Computed properties of GaSbBP3 (P3m1)

GaSbBP3 was modelled from GaAlBP3 (P3m1; itself made from AlP by substitution) by replacing Al by Sb.

Method
PBEsol: plane-wave DFT (Quantum ESPRESSO), gave the structure
PET-OMat-S: machine-learned potential, relaxed for itself

Computing times, on virtual CPUs of a shared server
Method | k-points | One run
PBEsol (Quantum ESPRESSO) | 12×12×4 | 1.9 min on 4 CPUs
LAK (VASP) | 12×12×4 | not given
PET-OMat-S | n/a | under 1 s on 1 CPU
One run is the wall time to compute the 6-atom cell from scratch, at fixed geometry with those k-points, plus any analysis of its bands, orbitals and charges, which differs between methods.

The cell's proportions changed by 28% as it relaxed. A machine-learned potential finds that this structure, once disturbed, distorts and gains at least 44 meV per atom. The density of states is a broadened average over interpolated bands, and can be 20% or more from the value at the Fermi level itself. The formation energy's elemental references include orthorhombic P.

Properties
Method | Formation energy (eV/atom) | Volume per atom (Å³) | Density of states at E_F (states/eV per atom)
PBEsol | 0.094 | 19.21 | 0.30
PET-OMat-S | 0.095 | 19.98 | n/a

It has no band gap in PBEsol.

Stability
At 0 K, PET-OMat-S finds almost no stiffness against one strain. In PBEsol it is unstable against its elements.

Structure
The crystal is trigonal, P3m1 (No. 156), with a = 3.458 Å, c = 11.128 Å. Its sites are B 1a (0, 0, 0.9907); Sb 1b (1/3, 2/3, 0.3093); P 1c (2/3, 1/3, 0.9383), 1b (1/3, 2/3, 0.6195), 1a (0, 0, 0.1678); Ga 1c (2/3, 1/3, 0.7245).